Relaxed structures: Au2Ag3

Films of Au2Ag3 were cut with (0001) or (10-11) faces. Each has the bulk's composition, and bare surfaces. Indices refer to the conventional cell of the ordered crystal (R-3m). On the cubic axes of the simpler crystal in which Ag and Au aren't told apart, (0001) is of the type {111} and (10-11) is of the type {733}. The in-plane lattice was held at the bulk's, and all atoms relaxed.

Au2Ag3 (R-3m), relaxed in r2SCAN+SOC (our DFT code):
{"group": "R-3m", "cell": {"a": 2.906, "c": 35.381}, "sites": [["Ag", "3a", 0, 0, 0], ["Ag", "6c", 0, 0, 0.1997], ["Au", "6c", 0, 0, 0.3999]]}

Au2Ag3 (R-3m), relaxed in LDA (SIESTA):
{"group": "R-3m", "cell": {"a": 2.857, "c": 34.784}, "sites": [["Ag", "3a", 0, 0, 0], ["Ag", "6c", 0, 0, 0.1995], ["Au", "6c", 0, 0, 0.4002]]}

The (0001) surface of Au2Ag3 (R-3m), 11.8 Å film, relaxed in r2SCAN (our DFT code):
5
Lattice="2.9156 0 0 -1.4578 2.525 0 0 0 22.476" pbc="T T F"
Ag 0 0 6.518
Au 0 1.683 8.893
Ag 1.458 0.842 11.238
Au 0 0 13.583
Ag 0 1.683 15.958

The (0001) surface of Au2Ag3 (R-3m), 11.8 Å film, relaxed in PBEsol (our DFT code):
5
Lattice="2.8789 0 0 -1.4394 2.4932 0 0 0 22.476" pbc="T T F"
Ag 0 0 6.567
Au 0 1.662 8.912
Ag 1.439 0.831 11.238
Au 0 0 13.564
Ag 0 1.662 15.909

The (0001) surface of Au2Ag3 (R-3m), 11.8 Å film, relaxed in r2SCAN+SOC (our DFT code):
5
Lattice="2.9068 0 0 -1.4534 2.5174 0 0 0 22.476" pbc="T T F"
Ag 0 0 6.519
Au 0 1.678 8.892
Ag 1.453 0.839 11.238
Au 0 0 13.584
Ag 0 1.678 15.957

The (0001) surface of Au2Ag3 (R-3m), 11.8 Å film, relaxed in LDA (SIESTA):
5
Lattice="2.8572 0 0 -1.4286 2.4744 0 0 0 22.476" pbc="T T F"
Ag 0 0 6.594
Au 0 1.65 8.923
Ag 1.429 0.825 11.238
Au 0 0 13.553
Ag 0 1.65 15.882

The (10-11) surface of Au2Ag3 (R-3m), 9.9 Å film, relaxed in r2SCAN (our DFT code):
20
Lattice="2.9156 0 0 -1.4578 11.8214 0 0 0 22.3967" pbc="T T F"
Au 1.458 9.471 6.611
Ag 0 4.566 7.018
Ag 0 11.757 7.355
Ag 1.458 6.861 7.835
Au 0 2.106 8.396
Au 0 9.114 8.994
Ag 1.458 4.407 9.437
Ag 1.458 11.468 9.921
Ag 0 6.675 10.451
Au 1.458 1.938 10.946
Au 1.458 9.019 11.45
Ag 0 4.282 11.946
Ag 0 11.31 12.476
Ag 1.458 6.55 12.959
Au 0 1.843 13.403
Au 0 8.851 14.001
Ag 1.458 4.096 14.562
Ag 1.458 11.021 15.041
Ag 0 6.391 15.378
Au 1.458 1.486 15.785

The (10-11) surface of Au2Ag3 (R-3m), 9.9 Å film, relaxed in PBEsol (our DFT code):
20
Lattice="2.8789 0 0 -1.4394 11.7114 0 0 0 22.3967" pbc="T T F"
Au 1.439 9.354 6.647
Ag 0 4.523 7.064
Ag 0 11.616 7.424
Ag 1.439 6.795 7.89
Au 0 2.082 8.421
Au 0 9.036 9.015
Ag 1.439 4.362 9.456
Ag 1.439 11.361 9.942
Ag 0 6.615 10.457
Au 1.439 1.925 10.942
Au 1.439 8.93 11.455
Ag 0 4.24 11.939
Ag 0 11.205 12.455
Ag 1.439 6.493 12.941
Au 0 1.819 13.382
Au 0 8.774 13.976
Ag 1.439 4.06 14.507
Ag 1.439 10.951 14.973
Ag 0 6.332 15.332
Au 1.439 1.501 15.75

The (10-11) surface of Au2Ag3 (R-3m), 9.9 Å film, relaxed in r2SCAN+SOC (our DFT code):
20
Lattice="2.9068 0 0 -1.4534 11.819 0 0 0 22.3967" pbc="T T F"
Au 1.453 9.482 6.648
Ag 0 4.556 7.02
Ag 0 11.776 7.348
Ag 1.453 6.86 7.831
Au 0 2.109 8.418
Au 0 9.109 9.007
Ag 1.453 4.409 9.439
Ag 1.453 11.464 9.918
Ag 0 6.674 10.451
Au 1.453 1.936 10.946
Au 1.453 9.019 11.45
Ag 0 4.28 11.945
Ag 0 11.31 12.478
Ag 1.453 6.546 12.958
Au 0 1.845 13.39
Au 0 8.846 13.979
Ag 1.453 4.094 14.566
Ag 1.453 10.998 15.049
Ag 0 6.399 15.377
Au 1.453 1.473 15.748

The (10-11) surface of Au2Ag3 (R-3m), 9.9 Å film, relaxed in LDA (SIESTA):
20
Lattice="2.8572 0 0 -1.4286 11.6254 0 0 0 22.3967" pbc="T T F"
Au 1.429 9.246 6.643
Ag 0 4.495 7.105
Ag 0 11.497 7.471
Ag 1.429 6.744 7.924
Au 0 2.066 8.425
Au 0 8.98 9.032
Ag 1.429 4.333 9.482
Ag 1.429 11.279 9.955
Ag 0 6.565 10.454
Au 1.429 1.918 10.931
Au 1.429 8.857 11.466
Ag 0 4.21 11.943
Ag 0 11.122 12.441
Ag 1.429 6.442 12.915
Au 0 1.795 13.365
Au 0 8.709 13.972
Ag 1.429 4.031 14.472
Ag 1.429 10.904 14.926
Ag 0 6.28 15.291
Au 1.429 1.529 15.754
